Relaxed structures: Pt

The outermost plane of Pt on both faces of a (001) film of Pt was replaced by Ni, Cu or Rh. The film has 5 atoms in its cell. They relaxed, at the in-plane lattice that an earlier step gave it.

A (001) film of Pt, about 10 Å thick, relaxed in PBE (VASP):
5
Lattice="2.8054 0 0 0 2.8054 0 0 0 20.9353" pbc="T T F"
Pt 1.403 1.403 6.566
Pt 0 0 8.499
Pt 1.403 1.403 10.468
Pt 0 0 12.436
Pt 1.403 1.403 14.37

A (001) film of Pt, about 10 Å thick, with Ni for the outermost Pt, spin-polarized, relaxed in PBE (VASP):
5
Lattice="2.8054 0 0 0 2.8054 0 0 0 20.81" pbc="T T F"
Ni 1.403 1.403 6.775
Pt 0 0 8.367
Pt 1.403 1.403 10.405
Pt 0 0 12.443
Ni 1.403 1.403 14.034

A (001) film of Pt, about 10 Å thick, with Cu for the outermost Pt, relaxed in PBE (VASP):
5
Lattice="2.8054 0 0 0 2.8054 0 0 0 20.81" pbc="T T F"
Cu 1.403 1.403 6.713
Pt 0 0 8.395
Pt 1.403 1.403 10.405
Pt 0 0 12.415
Cu 1.403 1.403 14.097

A (001) film of Pt, about 10 Å thick, with Rh for the outermost Pt, relaxed in PBE (VASP):
5
Lattice="2.8054 0 0 0 2.8054 0 0 0 20.81" pbc="T T F"
Rh 1.403 1.403 6.571
Pt 0 0 8.386
Pt 1.403 1.403 10.405
Pt 0 0 12.424
Rh 1.403 1.403 14.239
